Relaxed structures: NbP

Biaxial strain was applied to NbP in the (001) plane. Positive strain is tensile. The atoms and the rest of the lattice relaxed, so that the only stress is the imposed one.

NbP (I41md), -1% biaxial strain in the (001) plane, relaxed in PBE (VASP):
{"group": "I4_1md", "cell": {"a": 3.309, "c": 11.536}, "sites": [["Nb", "4a", 0, 0, 0.5005], ["P", "4a", 0, 0, 0.9169]]}

NbP (I41md), -2% biaxial strain in the (001) plane, relaxed in PBE (VASP):
{"group": "I4_1md", "cell": {"a": 3.276, "c": 11.668}, "sites": [["Nb", "4a", 0, 0, 0.501], ["P", "4a", 0, 0, 0.9164]]}

NbP (I41md), -3% biaxial strain in the (001) plane, relaxed in PBE (VASP):
{"group": "I4_1md", "cell": {"a": 3.242, "c": 11.786}, "sites": [["Nb", "4a", 0, 0, 0.5015], ["P", "4a", 0, 0, 0.9158]]}

NbP (I41md), -3% biaxial strain in the (001) plane, other dimensions held, relaxed in PBE (VASP):
{"group": "I4_1md", "cell": {"a": 3.242, "c": 11.433}, "sites": [["Nb", "4a", 0, 0, 0.5008], ["P", "4a", 0, 0, 0.9166]]}
